Relaxed structures: ScNi6P4

In ScNi6P4, every Sc atom was replaced by Ti, Y or Zr. Each began in the structure of ScNi6P4, and the atoms and the lattice relaxed within its symmetry.

ScNi6P4 (P-6m2), relaxed in rVV10 (VASP):
{"group": "P-6m2", "cell": {"a": 6.655, "c": 3.54}, "sites": [["Ni", "3j", 0.5365, 0.073, 0], ["Ni", "3k", 0.1998, 0.3996, 0.5], ["P", "1c", "1/3", "2/3", 0], ["P", "3k", 0.3676, 0.1838, 0.5], ["Sc", "1a", 0, 0, 0]]}

TiNi6P4 (P-6m2), relaxed in PBEsol (our DFT code):
{"group": "P-6m2", "cell": {"a": 6.542, "c": 3.378}, "sites": [["Ni", "3j", 0.536, 0.0721, 0], ["Ni", "3k", 0.2007, 0.4014, 0.5], ["P", "1c", "1/3", "2/3", 0], ["P", "3k", 0.36, 0.18, 0.5], ["Ti", "1a", 0, 0, 0]]}

TiNi6P4 (P-6m2), relaxed in rVV10 (VASP):
{"group": "P-6m2", "cell": {"a": 6.702, "c": 3.415}, "sites": [["Ni", "3j", 0.5362, 0.0724, 0], ["Ni", "3k", 0.2001, 0.4002, 0.5], ["P", "1c", "1/3", "2/3", 0], ["P", "3k", 0.3558, 0.1779, 0.5], ["Ti", "1a", 0, 0, 0]]}

YNi6P4 (P-6m2), relaxed in PBEsol (our DFT code):
{"group": "P-6m2", "cell": {"a": 6.514, "c": 3.584}, "sites": [["Ni", "3j", 0.5364, 0.0727, 0], ["Ni", "3k", 0.2032, 0.4063, 0.5], ["P", "1c", "1/3", "2/3", 0], ["P", "3k", 0.3809, 0.1904, 0.5], ["Y", "1a", 0, 0, 0]]}

YNi6P4 (P-6m2), relaxed in rVV10 (VASP):
{"group": "P-6m2", "cell": {"a": 6.663, "c": 3.648}, "sites": [["Ni", "3j", 0.5365, 0.073, 0], ["Ni", "3k", 0.2024, 0.4048, 0.5], ["P", "1c", "1/3", "2/3", 0], ["P", "3k", 0.377, 0.1885, 0.5], ["Y", "1a", 0, 0, 0]]}

ZrNi6P4 (P-6m2), relaxed in PBEsol (our DFT code):
{"group": "P-6m2", "cell": {"a": 6.499, "c": 3.514}, "sites": [["Ni", "3j", 0.5359, 0.0719, 0], ["Ni", "3k", 0.2017, 0.4035, 0.5], ["P", "1c", "1/3", "2/3", 0], ["P", "3k", 0.3729, 0.1864, 0.5], ["Zr", "1a", 0, 0, 0]]}

ZrNi6P4 (P-6m2), relaxed in rVV10 (VASP):
{"group": "P-6m2", "cell": {"a": 6.651, "c": 3.567}, "sites": [["Ni", "3j", 0.5359, 0.0718, 0], ["Ni", "3k", 0.2011, 0.4021, 0.5], ["P", "1c", "1/3", "2/3", 0], ["P", "3k", 0.3689, 0.1844, 0.5], ["Zr", "1a", 0, 0, 0]]}
